Relaxed structures: LaVO4

In LaVO4, one V atom in 4 was replaced by Ti, Sn or Ta. All runs used one cell of 24 atoms, in which the atoms and the lattice relaxed.

LaVO4 (P21/c), relaxed in r2SCAN+D3(BJ)-ATM:
{"group": "P2_1/c", "cell": {"a": 6.708, "b": 7.271, "c": 8.377, "beta": 125.77}, "sites": [["La", "4e", 0.1742, 0.1569, 0.2776], ["O", "4e", 0.111, 0.6557, 0.6138], ["O", "4e", 0.1826, 0.0015, 0.755], ["O", "4e", 0.3418, 0.6063, 0.0171], ["O", "4e", 0.3898, 0.2212, 0.1183], ["V", "4e", 0.3142, 0.6654, 0.1989]]}

Ti substituting for V in LaVO4 (P21/c), 1 in 4, spin-polarized, relaxed in HSE06:
24
Lattice="-6.7945 0.0013 -0.0861 -1.9168 0.0572 -6.938 0.0009 -7.2172 0.0612" pbc="T T T"
O -6.434 -2.809 -6.649
O -1.793 -1.066 -6.216
O -6.625 -5.604 -6.08
La -4.173 -2.388 -5.551
Ti -7.653 -2.323 -5.465
O -4.324 -7.124 -5.328
O -2.073 -3.609 -5.153
La -2.092 -6.062 -4.982
V -5.548 -6.041 -4.848
O -4.746 -4.722 -4.181
O -6.292 -1.831 -4.153
O -6.643 -6.737 -3.73
O -2.247 -0.915 -3.581
O -2.16 -5.207 -2.629
O -4.183 -2.482 -2.526
V -3.175 -1.172 -2.198
O -4.291 -7.131 -1.79
O -6.775 -3.551 -1.838
La -6.506 -1.085 -1.809
V -1.116 -4.765 -1.379
La -4.465 -4.663 -1.417
O -2.073 -1.49 -0.95
O -6.912 -6.007 -0.862
O -2.223 -4.336 -0.177

Ti substituting for V in LaVO4 (P21/c), 1 in 4, spin-polarized, relaxed in PBEsol:
24
Lattice="-6.7483 -0.0068 -0.0378 -1.8567 -0.0016 -6.7612 -0.0072 -7.2601 0" pbc="T T T"
O -6.329 -2.93 -6.598
O -6.541 -5.693 -6.014
O -1.712 -1.12 -6.043
Ti -7.506 -2.458 -5.341
La -4.161 -2.51 -5.289
O -4.277 -0.013 -5.108
O -2.01 -3.737 -5.001
La -2.035 -6.195 -4.946
V -5.476 -6.087 -4.739
O -4.613 -4.75 -4.128
O -6.256 -2.018 -4.072
O -6.601 -6.569 -3.563
O -2.051 -0.823 -3.32
O -2.219 -5.201 -2.653
O -4.069 -2.524 -2.594
V -3.143 -1.189 -2.073
O -6.726 -3.572 -1.808
La -6.556 -1.092 -1.84
O -4.306 -7.21 -1.746
La -4.451 -4.714 -1.497
V -1.127 -4.794 -1.401
O -6.9 -6.077 -0.845
O -2.071 -1.555 -0.802
O -2.21 -4.392 -0.169

Ti substituting for V in LaVO4 (P21/c), 1 in 4, spin-polarized, relaxed in r2SCAN:
24
Lattice="-6.8013 -0.0129 -0.0834 -1.9161 0.0593 -6.9066 -0.0142 -7.2297 0.0672" pbc="T T T"
O -6.46 -2.8 -6.639
O -1.806 -1.044 -6.186
O -6.66 -5.607 -6.051
La -4.187 -2.398 -5.484
Ti -7.659 -2.307 -5.412
O -4.352 -7.142 -5.315
O -2.07 -3.603 -5.096
La -2.134 -6.049 -4.97
V -5.572 -6.052 -4.82
O -4.744 -4.73 -4.156
O -6.289 -1.8 -4.147
O -6.673 -6.732 -3.672
O -2.223 -0.932 -3.582
O -2.204 -5.233 -2.612
O -4.191 -2.504 -2.55
V -3.162 -1.196 -2.192
O -4.293 -7.155 -1.771
O -6.793 -3.585 -1.85
La -6.491 -1.129 -1.795
V -1.133 -4.788 -1.367
La -4.489 -4.685 -1.415
O -6.919 -6.045 -0.852
O -2.061 -1.539 -0.938
O -2.23 -4.376 -0.133

Ti substituting for V in LaVO4 (P21/c), 1 in 4, spin-polarized, relaxed in r2SCAN+D3(BJ)-ATM:
24
Lattice="-6.7848 -0.0207 -0.0825 -1.9109 0.0533 -6.8793 -0.0224 -7.2102 0.0631" pbc="T T T"
O -6.457 -2.789 -6.624
O -1.814 -1.041 -6.159
O -6.659 -5.596 -6.03
La -4.18 -2.399 -5.458
Ti -7.646 -2.304 -5.381
O -4.355 -7.131 -5.301
O -2.067 -3.597 -5.07
La -2.147 -6.032 -4.958
V -5.571 -6.041 -4.802
O -4.736 -4.723 -4.14
O -6.267 -1.799 -4.13
O -6.668 -6.718 -3.651
O -2.201 -0.942 -3.571
O -2.216 -5.228 -2.605
O -4.176 -2.507 -2.552
V -3.145 -1.203 -2.186
O -6.784 -3.587 -1.86
O -4.282 -7.143 -1.768
La -6.464 -1.14 -1.781
V -1.138 -4.781 -1.368
La -4.488 -4.68 -1.416
O -6.903 -6.039 -0.852
O -2.05 -1.549 -0.931
O -2.228 -4.374 -0.127

Sn substituting for V in LaVO4 (P21/c), 1 in 4, spin-polarized, relaxed in HSE06:
24
Lattice="-6.8444 -0.0725 -0.1711 -2.0167 0.0685 -6.9166 -0.0777 -7.3141 0.095" pbc="T T T"
O -6.65 -3.096 -6.71
O -8.491 -0.97 -6.468
O -6.781 -5.516 -6.115
La -4.407 -2.498 -5.499
O -4.545 -7.249 -5.302
Sn -7.901 -2.325 -5.209
O -2.372 -3.659 -5.082
La -2.249 -6.079 -5.019
V -5.712 -6.079 -4.876
O -4.786 -4.847 -4.17
O -6.297 -2.113 -4.178
O -6.806 -6.672 -3.758
O -2.207 -1.056 -3.605
O -2.293 -5.326 -2.623
O -4.221 -2.561 -2.418
V -3.209 -1.249 -2.198
La -6.589 -1.155 -1.974
O -4.405 -7.304 -1.858
O -6.96 -3.672 -1.898
La -4.601 -4.871 -1.584
V -1.214 -4.846 -1.389
O -7.03 -6.141 -0.948
O -2.153 -1.489 -0.922
O -2.31 -4.431 -0.185

Sn substituting for V in LaVO4 (P21/c), 1 in 4, spin-polarized, relaxed in PBEsol:
24
Lattice="-6.7919 -0.0673 -0.1574 -1.9884 0.0824 -6.8908 -0.0726 -7.2585 0.1087" pbc="T T T"
O -6.544 -3.023 -6.683
O -8.432 -0.929 -6.428
O -6.772 -5.417 -6.06
La -4.36 -2.45 -5.514
O -4.505 -7.183 -5.286
Sn -7.796 -2.334 -5.213
O -2.364 -3.649 -5.058
La -2.265 -6.028 -4.973
V -5.673 -6.006 -4.828
O -4.736 -4.78 -4.114
O -6.208 -2.088 -4.131
O -6.765 -6.619 -3.704
O -2.175 -1.025 -3.614
O -2.293 -5.286 -2.613
O -4.195 -2.537 -2.422
V -3.162 -1.223 -2.192
La -6.502 -1.154 -1.951
O -6.888 -3.628 -1.86
O -4.358 -7.218 -1.808
La -4.579 -4.793 -1.527
V -1.201 -4.826 -1.369
O -6.94 -6.111 -0.923
O -2.082 -1.487 -0.915
O -2.306 -4.451 -0.138

Sn substituting for V in LaVO4 (P21/c), 1 in 4, spin-polarized, relaxed in r2SCAN:
24
Lattice="-6.8574 -0.0779 -0.1572 -2.0064 0.066 -6.9144 -0.0838 -7.3103 0.0942" pbc="T T T"
O -6.653 -3.089 -6.704
O -8.489 -0.975 -6.45
O -6.814 -5.484 -6.103
La -4.404 -2.499 -5.491
O -4.56 -7.249 -5.307
Sn -7.89 -2.35 -5.201
O -2.367 -3.67 -5.071
La -2.275 -6.079 -5.016
V -5.724 -6.065 -4.868
O -4.778 -4.832 -4.166
O -6.288 -2.108 -4.159
O -6.814 -6.653 -3.728
O -2.185 -1.051 -3.608
O -2.319 -5.346 -2.623
O -4.215 -2.573 -2.443
V -3.198 -1.251 -2.197
La -6.59 -1.168 -1.957
O -6.982 -3.676 -1.897
O -4.41 -7.299 -1.841
La -4.631 -4.863 -1.574
V -1.228 -4.858 -1.387
O -7.037 -6.154 -0.929
O -2.136 -1.504 -0.91
O -2.325 -4.46 -0.161

Sn substituting for V in LaVO4 (P21/c), 1 in 4, spin-polarized, relaxed in r2SCAN+D3(BJ)-ATM:
24
Lattice="-6.8399 -0.081 -0.1517 -1.9963 0.0585 -6.8907 -0.087 -7.291 0.0871" pbc="T T T"
O -6.629 -3.08 -6.69
O -8.473 -0.986 -6.422
O -6.802 -5.475 -6.088
La -4.379 -2.494 -5.471
O -4.547 -7.236 -5.293
Sn -7.857 -2.357 -5.178
La -2.271 -6.07 -5.003
O -2.35 -3.671 -5.046
V -5.711 -6.051 -4.855
O -4.766 -4.819 -4.155
O -6.257 -2.101 -4.143
O -6.802 -6.633 -3.713
O -2.163 -1.05 -3.59
O -2.328 -5.346 -2.613
O -4.194 -2.576 -2.447
V -3.187 -1.253 -2.188
O -6.973 -3.671 -1.902
La -6.577 -1.169 -1.948
O -4.408 -7.288 -1.839
La -4.631 -4.855 -1.577
V -1.232 -4.85 -1.387
O -7.018 -6.143 -0.926
O -2.13 -1.504 -0.898
O -2.319 -4.454 -0.154

Ta substituting for V in LaVO4 (P21/c), 1 in 4, relaxed in HSE06:
24
Lattice="-6.7964 -0.0422 -0.1543 -1.9872 0.0981 -6.8773 -0.0458 -7.3234 0.1175" pbc="T T T"
O -6.568 -2.859 -6.661
O -8.564 -0.947 -6.356
O -6.72 -5.663 -6.032
La -4.404 -2.48 -5.439
Ta -7.759 -2.296 -5.369
O -4.435 0.041 -5.283
O -2.206 -3.616 -5.064
La -2.241 -6.087 -4.899
V -5.648 -6.093 -4.776
O -4.701 -4.815 -4.171
O -6.347 -2.035 -4.166
O -6.727 -6.607 -3.602
O -2.121 -1.031 -3.602
O -2.253 -5.269 -2.576
O -4.16 -2.536 -2.543
V -3.156 -1.231 -2.228
La -6.537 -1.113 -1.974
O -4.313 -7.283 -1.836
O -6.832 -3.651 -1.803
La -4.511 -4.789 -1.453
V -1.164 -4.839 -1.336
O -6.989 -6.127 -0.858
O -2.11 -1.51 -0.946
O -2.284 -4.417 -0.148

Ta substituting for V in LaVO4 (P21/c), 1 in 4, relaxed in PBEsol:
24
Lattice="-6.741 -0.0431 -0.151 -1.9687 0.0828 -6.8308 -0.0463 -7.2794 0.1012" pbc="T T T"
O -6.498 -2.836 -6.654
O -1.799 -0.92 -6.166
O -6.695 -5.625 -6.014
La -4.331 -2.463 -5.416
Ta -7.679 -2.29 -5.337
O -4.386 0.032 -5.245
O -2.172 -3.622 -5.013
La -2.235 -6.059 -4.881
V -5.608 -6.049 -4.754
O -4.65 -4.764 -4.149
O -6.251 -2.005 -4.15
O -6.699 -6.551 -3.564
O -2.062 -1.031 -3.577
O -2.284 -5.27 -2.571
O -4.131 -2.545 -2.547
V -3.124 -1.233 -2.212
La -6.479 -1.123 -1.961
O -4.298 -7.241 -1.828
O -6.778 -3.627 -1.824
La -4.502 -4.773 -1.465
V -1.163 -4.832 -1.343
O -6.899 -6.109 -0.859
O -2.076 -1.522 -0.913
O -2.273 -4.419 -0.128

Ta substituting for V in LaVO4 (P21/c), 1 in 4, relaxed in r2SCAN:
24
Lattice="-6.8045 -0.0458 -0.1411 -1.9764 0.0806 -6.8654 -0.0495 -7.326 0.0997" pbc="T T T"
O -6.567 -2.86 -6.682
O -1.795 -0.932 -6.186
O -6.737 -5.672 -6.037
La -4.368 -2.483 -5.426
Ta -7.741 -2.315 -5.364
O -4.43 0.032 -5.261
O -2.176 -3.637 -5.041
La -2.25 -6.098 -4.906
V -5.654 -6.094 -4.774
O -4.694 -4.807 -4.173
O -6.326 -2.026 -4.167
O -6.738 -6.59 -3.577
O -2.087 -1.032 -3.579
O -2.288 -5.3 -2.578
O -4.151 -2.56 -2.57
V -3.15 -1.245 -2.219
La -6.546 -1.13 -1.962
O -4.329 -7.299 -1.837
O -6.849 -3.66 -1.821
La -4.537 -4.806 -1.474
V -1.175 -4.858 -1.346
O -6.987 -6.146 -0.851
O -2.105 -1.534 -0.919
O -2.284 -4.44 -0.132

Ta substituting for V in LaVO4 (P21/c), 1 in 4, relaxed in r2SCAN+D3(BJ)-ATM:
24
Lattice="-6.7899 -0.0472 -0.1363 -1.9676 0.0754 -6.8429 -0.051 -7.3061 0.0946" pbc="T T T"
O -6.55 -2.849 -6.669
O -1.799 -0.936 -6.165
O -6.727 -5.659 -6.021
La -4.347 -2.478 -5.408
Ta -7.717 -2.314 -5.343
O -4.42 0.029 -5.244
O -2.163 -3.635 -5.019
La -2.248 -6.084 -4.896
V -5.643 -6.078 -4.76
O -4.684 -4.792 -4.16
O -6.3 -2.021 -4.152
O -6.726 -6.569 -3.562
O -2.07 -1.031 -3.564
O -2.292 -5.296 -2.571
O -4.134 -2.559 -2.568
V -3.139 -1.244 -2.209
La -6.528 -1.133 -1.949
O -4.32 -7.283 -1.831
O -6.841 -3.651 -1.822
La -4.536 -4.797 -1.474
V -1.177 -4.849 -1.345
O -2.096 -1.535 -0.909
O -6.967 -6.133 -0.848
O -2.28 -4.437 -0.125
